Relaxed structures: YIr2

Biaxial strain was applied to YIr2 in the (001) plane. Positive strain is tensile. The atoms and the rest of the lattice relaxed, so that the only stress is the imposed one.

YIr2 (Fd-3m), -0.5% biaxial strain in the (001) plane, relaxed in PBEsol:
{"group": "I4_1/amd", "origin": 2, "cell": {"a": 5.272, "c": 7.533}, "sites": [["Ir", "8c", 0, 0, 0], ["Y", "4b", 0, 0.25, 0.375]]}

YIr2 (Fd-3m), -1% biaxial strain in the (001) plane, relaxed in PBEsol:
{"group": "I4_1/amd", "origin": 2, "cell": {"a": 5.246, "c": 7.574}, "sites": [["Ir", "8c", 0, 0, 0], ["Y", "4b", 0, 0.25, 0.375]]}

YIr2 (Fd-3m), -1.5% biaxial strain in the (001) plane, relaxed in PBEsol:
{"group": "I4_1/amd", "origin": 2, "cell": {"a": 5.219, "c": 7.615}, "sites": [["Ir", "8c", 0, 0, 0], ["Y", "4b", 0, 0.25, 0.375]]}

YIr2 (Fd-3m), -1.5% biaxial strain in the (001) plane, other dimensions held, relaxed in PBEsol:
{"group": "I4_1/amd", "origin": 2, "cell": {"a": 5.219, "c": 7.493}, "sites": [["Ir", "8c", 0, 0, 0], ["Y", "4b", 0, 0.25, 0.375]]}
